Relaxed structures: Ba2RhPdGa

Films of Ba2RhPdGa were cut with (100) or (101) faces. Each has the bulk's composition, and bare surfaces. Indices refer to the conventional cell of the ordered crystal (P4/nmm). The in-plane lattice was held at the bulk's, and all atoms relaxed.

Ba2RhPdGa (P4/nmm), relaxed in PBEsol:
{"group": "P4/nmm", "origin": 2, "cell": {"a": 4.438, "c": 14.484}, "sites": [["Ba", "2c", 0.25, 0.25, 0.3951], ["Ba", "2c", 0.25, 0.25, 0.8288], ["Ga", "2c", 0.25, 0.25, 0.0768], ["Pd", "2c", 0.25, 0.25, 0.6129], ["Rh", "2a", 0.25, 0.75, 0]]}

The (100) surface of Ba2RhPdGa (P4/nmm), 8.9 Å film, relaxed in r2SCAN:
20
Lattice="4.4931 0 0 0 14.8599 0 0 0 19.6571" pbc="T T F"
Ga 0 0.671 6.315
Ba 0 6.424 6.368
Ba 0 12.329 6.427
Pd 0 9.341 6.782
Rh 2.247 0.034 6.867
Ba 2.247 2.502 8.446
Pd 2.247 5.819 8.355
Rh 0 14.722 8.754
Ba 2.247 9.147 8.926
Ga 2.247 13.574 8.885
Ba 0 5.713 10.731
Ga 0 1.286 10.772
Rh 2.247 0.137 10.903
Ba 0 12.357 11.212
Pd 0 9.041 11.302
Rh 0 14.826 12.79
Pd 2.247 5.519 12.875
Ba 2.247 2.531 13.23
Ba 2.247 8.436 13.289
Ga 2.247 14.189 13.342

The (100) surface of Ba2RhPdGa (P4/nmm), 8.9 Å film, relaxed in PBEsol:
20
Lattice="4.438 0 0 0 14.484 0 0 0 19.6571" pbc="T T F"
Ga 0 0.697 6.318
Ba 0 6.233 6.426
Ba 0 12.018 6.448
Rh 2.219 0.034 6.902
Pd 0 9.107 6.859
Pd 2.219 5.688 8.399
Ba 2.219 2.461 8.468
Rh 0 14.346 8.768
Ga 2.219 13.168 8.898
Ba 2.219 8.931 8.959
Ba 0 5.553 10.698
Ga 0 1.316 10.759
Rh 2.219 0.138 10.889
Ba 0 12.023 11.189
Pd 0 8.796 11.259
Pd 2.219 5.377 12.798
Rh 0 14.45 12.755
Ba 2.219 2.466 13.209
Ba 2.219 8.251 13.231
Ga 2.219 13.787 13.34

The (101) surface of Ba2RhPdGa (P4/nmm), 8.5 Å film, relaxed in r2SCAN:
20
Lattice="15.5242 0 0 0 4.4931 0 0 0 20.2553" pbc="T T F"
Ga 14.301 0 6.51
Ba 6.135 2.247 6.545
Rh 14.755 2.247 7.223
Ba 1.745 0 7.548
Pd 8.768 2.247 7.766
Ba 11.887 2.247 8.042
Pd 4.894 0 8.249
Rh 14.295 0 9.097
Ga 15.294 2.247 9.563
Ba 7.981 0 9.716
Ba 4.212 2.247 10.539
Ga 12.423 0 10.692
Rh 13.422 2.247 11.159
Pd 7.299 2.247 12.006
Ba 0.306 0 12.214
Pd 3.425 0 12.489
Ba 10.448 2.247 12.708
Rh 12.963 0 13.032
Ba 6.059 0 13.71
Ga 13.417 2.247 13.745

The (101) surface of Ba2RhPdGa (P4/nmm), 8.5 Å film, relaxed in PBEsol:
20
Lattice="15.1487 0 0 0 4.438 0 0 0 20.2553" pbc="T T F"
Ga 13.981 0 6.491
Ba 6.004 2.219 6.6
Rh 14.437 2.219 7.251
Ba 1.745 0 7.573
Pd 8.579 2.219 7.859
Ba 11.617 2.219 8.065
Pd 4.805 0 8.295
Rh 13.96 0 9.1
Ga 14.978 2.219 9.59
Ba 7.791 0 9.756
Ba 4.108 2.219 10.499
Ga 12.069 0 10.666
Rh 13.087 2.219 11.155
Pd 7.093 2.219 11.96
Ba 0.281 0 12.19
Pd 3.319 0 12.396
Ba 10.153 2.219 12.682
Rh 12.61 0 13.005
Ba 5.894 0 13.656
Ga 13.066 2.219 13.764
